Relaxed structures: MoWGe4

In MoWGe4, every Ge atom was replaced by Al or Si. Each began in the structure of MoWGe4, and the atoms and the lattice relaxed within its symmetry.

MoWGe4 (Cmmm), relaxed in vdW-DF3-opt1 (Quantum ESPRESSO):
{"group": "Cmmm", "cell": {"a": 4.682, "b": 8.223, "c": 4.683}, "sites": [["Ge", "4i", 0, 0.3382, 0], ["Ge", "4j", 0, 0.1623, 0.5], ["Mo", "2c", 0, 0.5, 0.5], ["W", "2a", 0, 0, 0]]}

MoWGe4 (Cmmm), relaxed in optB86b-vdW (VASP):
{"group": "Cmmm", "cell": {"a": 4.699, "b": 8.246, "c": 4.7}, "sites": [["Ge", "4i", 0, 0.3381, 0], ["Ge", "4j", 0, 0.1624, 0.5], ["Mo", "2c", 0, 0.5, 0.5], ["W", "2a", 0, 0, 0]]}

MoWGe4 (Cmmm), relaxed in rev-vdW-DF2 (CP2K):
{"group": "Cmmm", "cell": {"a": 4.75, "b": 8.354, "c": 4.752}, "sites": [["Ge", "4i", 0, 0.3387, 0], ["Ge", "4j", 0, 0.161, 0.5], ["Mo", "2c", 0, 0.5, 0.5], ["W", "2a", 0, 0, 0]]}

MoWAl4 (Cmmm), unstable to distortion according to a learned potential, relaxed in PBEsol (our DFT code):
{"group": "Cmmm", "cell": {"a": 4.549, "b": 8.745, "c": 4.556}, "sites": [["Al", "4i", 0, 0.3389, 0], ["Al", "4j", 0, 0.1596, 0.5], ["Mo", "2c", 0, 0.5, 0.5], ["W", "2a", 0, 0, 0]]}

MoWAl4 (Cmmm), unstable to distortion according to a learned potential, relaxed in vdW-DF3-opt1 (Quantum ESPRESSO):
{"group": "Cmmm", "cell": {"a": 4.564, "b": 8.724, "c": 4.573}, "sites": [["Al", "4i", 0, 0.3388, 0], ["Al", "4j", 0, 0.1598, 0.5], ["Mo", "2c", 0, 0.5, 0.5], ["W", "2a", 0, 0, 0]]}

MoWAl4 (Cmmm), unstable to distortion according to a learned potential, relaxed in optB86b-vdW (VASP):
{"group": "Cmmm", "cell": {"a": 4.575, "b": 8.759, "c": 4.584}, "sites": [["Al", "4i", 0, 0.3387, 0], ["Al", "4j", 0, 0.1598, 0.5], ["Mo", "2c", 0, 0.5, 0.5], ["W", "2a", 0, 0, 0]]}

MoWAl4 (Cmmm), unstable to distortion according to a learned potential, relaxed in r2SCAN+SOC (our DFT code):
{"group": "Cmmm", "cell": {"a": 4.558, "b": 8.77, "c": 4.558}, "sites": [["Al", "4i", 0, 0.3387, 0], ["Al", "4j", 0, 0.1598, 0.5], ["Mo", "2c", 0, 0.5, 0.5], ["W", "2a", 0, 0, 0]]}

MoWAl4 (Cmmm), unstable to distortion according to a learned potential, relaxed in HSE06 (our DFT code):
{"group": "Cmmm", "cell": {"a": 4.55, "b": 8.784, "c": 4.559}, "sites": [["Al", "4i", 0, 0.3403, 0], ["Al", "4j", 0, 0.1579, 0.5], ["Mo", "2c", 0, 0.5, 0.5], ["W", "2a", 0, 0, 0]]}

MoWAl4 (Cmmm), unstable to distortion according to a learned potential, relaxed in rev-vdW-DF2 (CP2K):
{"group": "Cmmm", "cell": {"a": 4.588, "b": 8.793, "c": 4.595}, "sites": [["Al", "4i", 0, 0.3382, 0], ["Al", "4j", 0, 0.1602, 0.5], ["Mo", "2c", 0, 0.5, 0.5], ["W", "2a", 0, 0, 0]]}

MoWSi4 (Cmmm), relaxed in vdW-DF3-opt1 (Quantum ESPRESSO):
{"group": "Cmmm", "cell": {"a": 4.543, "b": 7.848, "c": 4.546}, "sites": [["Mo", "2c", 0, 0.5, 0.5], ["Si", "4i", 0, 0.3353, 0], ["Si", "4j", 0, 0.165, 0.5], ["W", "2a", 0, 0, 0]]}

MoWSi4 (Cmmm), relaxed in optB86b-vdW (VASP):
{"group": "Cmmm", "cell": {"a": 4.552, "b": 7.861, "c": 4.554}, "sites": [["Mo", "2c", 0, 0.5, 0.5], ["Si", "4i", 0, 0.3352, 0], ["Si", "4j", 0, 0.1651, 0.5], ["W", "2a", 0, 0, 0]]}

MoWSi4 (Cmmm), relaxed in r2SCAN+SOC (our DFT code):
{"group": "Cmmm", "cell": {"a": 4.534, "b": 7.81, "c": 4.536}, "sites": [["Mo", "2c", 0, 0.5, 0.5], ["Si", "4i", 0, 0.3351, 0], ["Si", "4j", 0, 0.165, 0.5], ["W", "2a", 0, 0, 0]]}

MoWSi4 (Cmmm), relaxed in HSE06 (our DFT code):
{"group": "Cmmm", "cell": {"a": 4.525, "b": 7.799, "c": 4.523}, "sites": [["Mo", "2c", 0, 0.5, 0.5], ["Si", "4i", 0, 0.3359, 0], ["Si", "4j", 0, 0.1644, 0.5], ["W", "2a", 0, 0, 0]]}

MoWSi4 (Cmmm), relaxed in rev-vdW-DF2 (CP2K):
{"group": "Cmmm", "cell": {"a": 4.56, "b": 7.876, "c": 4.562}, "sites": [["Mo", "2c", 0, 0.5, 0.5], ["Si", "4i", 0, 0.335, 0], ["Si", "4j", 0, 0.1648, 0.5], ["W", "2a", 0, 0, 0]]}

MoWSi4 (Cmmm), held on the lattice of MoWGe4, relaxed in r2SCAN (our DFT code):
{"group": "Cmmm", "cell": {"a": 4.696, "b": 8.184, "c": 4.698}, "sites": [["Mo", "2c", 0, 0.5, 0.5], ["Si", "4i", 0, 0.3381, 0], ["Si", "4j", 0, 0.1618, 0.5], ["W", "2a", 0, 0, 0]]}

MoWSi4 (Cmmm), held on the lattice of MoWGe4, relaxed in PBEsol (our DFT code):
{"group": "Cmmm", "cell": {"a": 4.668, "b": 8.189, "c": 4.669}, "sites": [["Mo", "2c", 0, 0.5, 0.5], ["Si", "4i", 0, 0.3374, 0], ["Si", "4j", 0, 0.1627, 0.5], ["W", "2a", 0, 0, 0]]}

MoWSi4 (Cmmm), held on the lattice of MoWGe4, relaxed in vdW-DF3-opt1 (Quantum ESPRESSO):
{"group": "Cmmm", "cell": {"a": 4.682, "b": 8.223, "c": 4.683}, "sites": [["Mo", "2c", 0, 0.5, 0.5], ["Si", "4i", 0, 0.338, 0], ["Si", "4j", 0, 0.1622, 0.5], ["W", "2a", 0, 0, 0]]}

MoWSi4 (Cmmm), held on the lattice of MoWGe4, relaxed in optB86b-vdW (VASP):
{"group": "Cmmm", "cell": {"a": 4.699, "b": 8.245, "c": 4.7}, "sites": [["Mo", "2c", 0, 0.5, 0.5], ["Si", "4i", 0, 0.3379, 0], ["Si", "4j", 0, 0.1622, 0.5], ["W", "2a", 0, 0, 0]]}

MoWSi4 (Cmmm), held on the lattice of MoWGe4, relaxed in r2SCAN+SOC (our DFT code):
{"group": "Cmmm", "cell": {"a": 4.697, "b": 8.184, "c": 4.699}, "sites": [["Mo", "2c", 0, 0.5, 0.5], ["Si", "4i", 0, 0.3381, 0], ["Si", "4j", 0, 0.1619, 0.5], ["W", "2a", 0, 0, 0]]}

MoWSi4 (Cmmm), held on the lattice of MoWGe4, relaxed in HSE06 (our DFT code):
{"group": "Cmmm", "cell": {"a": 4.682, "b": 8.157, "c": 4.68}, "sites": [["Mo", "2c", 0, 0.5, 0.5], ["Si", "4i", 0, 0.3384, 0], ["Si", "4j", 0, 0.1616, 0.5], ["W", "2a", 0, 0, 0]]}

MoWSi4 (Cmmm), held on the lattice of MoWGe4, relaxed in rev-vdW-DF2 (CP2K):
{"group": "Cmmm", "cell": {"a": 4.751, "b": 8.354, "c": 4.752}, "sites": [["Mo", "2c", 0, 0.5, 0.5], ["Si", "4i", 0, 0.3386, 0], ["Si", "4j", 0, 0.1609, 0.5], ["W", "2a", 0, 0, 0]]}
